Trigonal CdGe2Cl6 from first principles

CdGe2Cl6 was derived from CdGe2I6 (P3m1; itself made from GeI2 by substitution) by replacing I by Cl.

VASP relaxed the cell in rev-vdW-DF2, with PBE PAW potentials (Cl, Ge_d, Cd), a 500 eV cutoff, Gaussian smearing of 0.02 eV. That geometry also served for the hybrid HSE06@PBE (GPAW). A copy was also relaxed with r2SCAN+rVV10 (VASP).

Computing times, on virtual CPUs of a shared server
Method | k-points | One run
rev-vdW-DF2 (VASP) | 9×9×2 | not given
r2SCAN+rVV10 (VASP) | 9×9×2 | not given
HSE06@PBE (GPAW) | 5×5×1 | 78 s on 2 CPUs
One run is the wall time to compute the 9-atom cell from scratch, at fixed geometry with those k-points, plus any analysis of its bands, orbitals and charges, which differs between methods.

A machine-learned potential finds that this structure, once disturbed, distorts and gains at least 6 meV per atom. The HSE06@PBE k-mesh misses a band edge, which was reached by a step of 0.08 eV along the rev-vdW-DF2 bands.

The crystal is trigonal (P-3m1). Its primitive cell in POSCAR format:
CdGe2Cl6
1.0
1.9382 3.3571 0
1.9382 -3.3571 0
0 0 -17.5508
Ge Cd Cl
2 1 6
Direct
0 0 0.0016
0.3333 0.6667 0.6651
0.6667 0.3333 0.3333
0 0 0.2514
0 0 0.7503
0.6667 0.3333 0.0866
0.3333 0.6667 0.9164
0.6667 0.3333 0.5801
0.3333 0.6667 0.4153

Cd has 6 Cl at 2.66 Å; Ge has 6 Cl at 2.69 Å.

Property | Method and value
Band gap (eV) | rev-vdW-DF2 gives 2.52, HSE06@PBE gives 3.53, r2SCAN+rVV10 gives 2.83
Formation energy (eV/atom) | rev-vdW-DF2 gives −1.020
Volume per atom (Å³) | rev-vdW-DF2 gives 25.38, r2SCAN+rVV10 gives 25.03
Harmonic-mean electron mass (m_e) | rev-vdW-DF2 gives 0.476

In rev-vdW-DF2 the gap is indirect; the valence edge is mainly Cl p and Ge s; the conduction edge is mainly Ge p.

At 0 K, local-orbital LDA in the program CP2K finds no imaginary vibration at the zone centre.